Crystal record: ZrTi4O10 (P-3m1)

This crystal was derived from ZrTi4S10 (P-3m1; itself made from HfTi4Se10 by substitution) by replacing S by O.

The geometry is from r2SCAN+D3(BJ) (our DFT code, 500 eV cutoff) under symmetry constraints. Single-point runs followed with the hybrid HSE06+D3(BJ) (VASP). Values from rVV10 (our DFT code) follow a separate relaxation.

Computing times, on virtual CPUs of a shared AMD EPYC server
Method | k-points | One run
r2SCAN+D3(BJ) (our DFT code) | 10×10×1 | 29 s on 1 CPU
rVV10 (our DFT code) | 10×10×1 | 24 s on 1 CPU
r2SCAN (VASP) | 10×10×1 | not given
r2SCAN-L (VASP) | 10×10×1 | not given
HISS (our DFT code) | 5×5×1 | 49 s on 1 CPU
HSE06+D3(BJ) (VASP) | 5×5×1 | not given
One run is the wall time to compute the 15-atom cell from scratch, at fixed geometry with those k-points, plus any analysis of its bands, orbitals and charges, which differs between methods.

A machine-learned potential finds that this structure, once disturbed, distorts and gains at least 5 meV per atom.

The crystal is trigonal (P-3m1). Its primitive cell in extended XYZ format, in Å:
15
Lattice="3.0362 0 0 -1.5181 2.6294 0 0 0 22.6852" pbc="T T T"
O 1.518 0.876 5.794
O 1.518 0.876 1.314
O 1.518 0.876 19.517
O 1.518 0.876 15.037
O 1.518 0.876 10.28
O 0 1.753 3.168
O 0 1.753 21.371
O 0 1.753 16.891
O 0 1.753 12.405
O 0 1.753 7.648
Ti 0 0 6.721
Ti 0 0 2.241
Ti 0 0 20.444
Ti 0 0 15.964
Zr 0 0 11.343

Zr has 6 O at 2.05 Å; Ti has 6 O at 1.98 Å.

Property | Method and value
Band gap (eV) | r2SCAN+D3(BJ) gives 2.78, HSE06+D3(BJ) gives 3.95, rVV10 gives 2.25
Formation energy (eV/atom) | r2SCAN+D3(BJ) gives −3.169, rVV10 gives −3.067
Volume per atom (Å³) | r2SCAN+D3(BJ) gives 12.07, rVV10 gives 12.39
Harmonic-mean hole mass (m_e) | r2SCAN+D3(BJ) gives 2.81, rVV10 gives 2.82
Highest TO phonon at Γ (cm⁻¹) | rVV10 gives 617

In r2SCAN+D3(BJ) the gap is indirect; the valence edge is mainly O p; the conduction edge is mainly Ti d.

At 0 K, r2SCAN+D3(BJ) finds a vibration that is very soft or unstable.